Relaxed structures: Na2CuSbS4

In Na2CuSbS4, every Sb atom was replaced by P, As, Nb or Ta. Each began in the structure of Na2CuSbS4, and the atoms and the lattice relaxed within its symmetry.

Na2CuSbS4 (I-42m), relaxed in HSE06:
{"group": "I-42m", "cell": {"a": 5.519, "c": 12.977}, "sites": [["Cu", "2a", 0, 0, 0], ["Na", "4d", 0, 0.5, 0.25], ["S", "8i", 0.2481, 0.2481, 0.3967], ["Sb", "2b", 0, 0, 0.5]]}

Na2CuSbS4 (I-42m), relaxed in HSEsol:
{"group": "I-42m", "cell": {"a": 5.43, "c": 12.966}, "sites": [["Cu", "2a", 0, 0, 0], ["Na", "4d", 0, 0.5, 0.25], ["S", "8i", 0.2492, 0.2492, 0.897], ["Sb", "2b", 0, 0, 0.5]]}

Na2CuPS4 (I-42m), unstable to distortion according to a learned potential, relaxed in PBEsol:
{"group": "I-42m", "cell": {"a": 5.17, "c": 12.711}, "sites": [["Cu", "2a", 0, 0, 0], ["Na", "4d", 0, 0.5, 0.25], ["P", "2b", 0, 0, 0.5], ["S", "8i", 0.2297, 0.2297, 0.4051]]}

Na2CuPS4 (I-42m), unstable to distortion according to a learned potential, relaxed in r2SCAN:
{"group": "I-42m", "cell": {"a": 5.237, "c": 12.63}, "sites": [["Cu", "2a", 0, 0, 0], ["Na", "4d", 0, 0.5, 0.25], ["P", "2b", 0, 0, 0.5], ["S", "8i", 0.2265, 0.2265, 0.4048]]}

Na2CuPS4 (I-42m), unstable to distortion according to a learned potential, relaxed in HSEsol:
{"group": "I-42m", "cell": {"a": 5.214, "c": 12.566}, "sites": [["Cu", "2a", 0, 0, 0], ["Na", "4d", 0, 0.5, 0.25], ["P", "2b", 0, 0, 0.5], ["S", "8i", 0.2251, 0.2251, 0.4049]]}

Na2CuAsS4 (I-42m), unstable to distortion according to a learned potential, relaxed in PBEsol:
{"group": "I-42m", "cell": {"a": 5.264, "c": 12.908}, "sites": [["As", "2b", 0, 0, 0.5], ["Cu", "2a", 0, 0, 0], ["Na", "4d", 0, 0.5, 0.25], ["S", "8i", 0.243, 0.243, 0.4015]]}

Na2CuAsS4 (I-42m), unstable to distortion according to a learned potential, relaxed in HSEsol:
{"group": "I-42m", "cell": {"a": 5.292, "c": 12.768}, "sites": [["As", "2b", 0, 0, 0.5], ["Cu", "2a", 0, 0, 0], ["Na", "4d", 0, 0.5, 0.25], ["S", "8i", 0.2367, 0.2367, 0.4015]]}

Na2CuNbS4 (I-42m), relaxed in PBEsol:
{"group": "I-42m", "cell": {"a": 5.423, "c": 12.758}, "sites": [["Cu", "2a", 0, 0, 0], ["Na", "4d", 0, 0.5, 0.25], ["Nb", "2b", 0, 0, 0.5], ["S", "8i", 0.2488, 0.2488, 0.401]]}

Na2CuNbS4 (I-42m), relaxed in r2SCAN:
{"group": "I-42m", "cell": {"a": 5.479, "c": 12.752}, "sites": [["Cu", "2a", 0, 0, 0], ["Na", "4d", 0, 0.5, 0.25], ["Nb", "2b", 0, 0, 0.5], ["S", "8i", 0.2468, 0.2468, 0.4002]]}

Na2CuNbS4 (I-42m), relaxed in HSEsol:
{"group": "I-42m", "cell": {"a": 5.446, "c": 12.716}, "sites": [["Cu", "2a", 0, 0, 0], ["Na", "4d", 0, 0.5, 0.25], ["Nb", "2b", 0, 0, 0.5], ["S", "8i", 0.2447, 0.2447, 0.4004]]}

Na2CuTaS4 (I-42m), relaxed in PBEsol:
{"group": "I-42m", "cell": {"a": 5.417, "c": 12.782}, "sites": [["Cu", "2a", 0, 0, 0], ["Na", "4d", 0, 0.5, 0.25], ["S", "8i", 0.248, 0.248, 0.4008], ["Ta", "2b", 0, 0, 0.5]]}

Na2CuTaS4 (I-42m), relaxed in r2SCAN:
{"group": "I-42m", "cell": {"a": 5.473, "c": 12.764}, "sites": [["Cu", "2a", 0, 0, 0], ["Na", "4d", 0, 0.5, 0.25], ["S", "8i", 0.2455, 0.2455, 0.4001], ["Ta", "2b", 0, 0, 0.5]]}

Na2CuTaS4 (I-42m), relaxed in HSEsol:
{"group": "I-42m", "cell": {"a": 5.445, "c": 12.736}, "sites": [["Cu", "2a", 0, 0, 0], ["Na", "4d", 0, 0.5, 0.25], ["S", "8i", 0.2442, 0.2442, 0.4], ["Ta", "2b", 0, 0, 0.5]]}

Na2CuAsS4 (I-42m), held on the lattice of Na2CuSbS4, relaxed in HSE06:
{"group": "I-42m", "cell": {"a": 5.522, "c": 12.973}, "sites": [["As", "2b", 0, 0, 0.5], ["Cu", "2a", 0, 0, 0], ["Na", "4d", 0, 0.5, 0.25], ["S", "8i", 0.2306, 0.2306, 0.403]]}

Na2CuAsS4 (I-42m), held on the lattice of Na2CuSbS4, relaxed in PBEsol:
{"group": "I-42m", "cell": {"a": 5.418, "c": 13.058}, "sites": [["As", "2b", 0, 0, 0.5], ["Cu", "2a", 0, 0, 0], ["Na", "4d", 0, 0.5, 0.25], ["S", "8i", 0.2407, 0.2407, 0.4037]]}

Na2CuAsS4 (I-42m), held on the lattice of Na2CuSbS4, relaxed in r2SCAN:
{"group": "I-42m", "cell": {"a": 5.47, "c": 13.008}, "sites": [["As", "2b", 0, 0, 0.5], ["Cu", "2a", 0, 0, 0], ["Na", "4d", 0, 0.5, 0.25], ["S", "8i", 0.2364, 0.2364, 0.4032]]}

Na2CuAsS4 (I-42m), held on the lattice of Na2CuSbS4, relaxed in HSEsol:
{"group": "I-42m", "cell": {"a": 5.429, "c": 12.968}, "sites": [["As", "2b", 0, 0, 0.5], ["Cu", "2a", 0, 0, 0], ["Na", "4d", 0, 0.5, 0.25], ["S", "8i", 0.2337, 0.2337, 0.4035]]}
